Crystal record: LuOsSi3 (I4mm)

This crystal was built from LaOsSi3 (I4mm) by replacing La by Lu.

Structure relaxed by r2SCAN in our DFT code. Relaxed separately: the hybrid HSE06 (our DFT code), PBEsol (our DFT code) and the machine-learned potential MACE-MPA-0.

Computing times, on virtual CPUs of a shared AMD EPYC server
Method | k-points | One run
r2SCAN (our DFT code) | 10×10×10 | 1.7 min on 1 CPU
r2SCAN (VASP) | 10×10×10 | not given
PBEsol (our DFT code) | 10×10×10 | 53 s on 1 CPU
revTPSS (VASP) | 10×10×10 | not given
HSE06 (our DFT code) | 8×8×8 | 60 s on 4 CPUs
HSEsol+SOC (our DFT code) | 8×8×8 | 2.1 min on 16 CPUs
MACE-MPA-0 | n/a | under 1 s on 1 CPU
One run is the wall time to compute the 5-atom cell from scratch, at fixed geometry with those k-points, plus any analysis of its bands, orbitals and charges, which differs between methods.

HSE06 tends to make a metal's bands too wide and its moments too large, so a GGA is often nearer to measurement. The density of states is a broadened average over interpolated bands, and can be 20% or more from the value at the Fermi level itself. A review of the runs doubts the volume per atom and formation energy from revTPSS (VASP), as the pseudopotential, basis or grid may have caused an error.

The crystal is tetragonal (I4mm). Its primitive cell in JSON:
{"lattice_angstrom": [[-4.1134, 0.0, 0.0], [0.0, -4.1134, 0.0], [2.0567, 2.0567, 4.9553]], "species": ["Si", "Si", "Si", "Lu", "Os"], "fractional": [[0.4212, 0.4212, 0.8425], [0.7651, 0.2651, 0.5303], [0.2651, 0.7651, 0.5303], [0.9962, 0.9962, 0.9923], [0.6536, 0.6536, 0.3072]]}

Property | Method and value
Formation energy (eV/atom) | r2SCAN gives −0.548, HSE06 gives −0.584, PBEsol gives −0.571, MACE-MPA-0 gives −0.526
Volume per atom (Å³) | r2SCAN gives 16.77, HSE06 gives 16.77, PBEsol gives 16.57, MACE-MPA-0 gives 16.98
Bulk modulus (GPa) | HSE06 gives 141, PBEsol gives 140, MACE-MPA-0 gives 129
Density of states at E_F (states/eV per atom) | r2SCAN gives 0.35, HSE06 gives 0.32, PBEsol gives 0.36
Shear modulus (GPa) | HSE06 gives 55, PBEsol gives 49, MACE-MPA-0 gives 31
Debye temperature from elasticity (K) | HSE06 gives 325, PBEsol gives 307, MACE-MPA-0 gives 245

It has no band gap in r2SCAN, and the states at the Fermi level are mainly Si p and Os d. It has none in HSE06 or HSEsol+SOC either.

At 0 K, r2SCAN finds no imaginary vibration at the zone centre.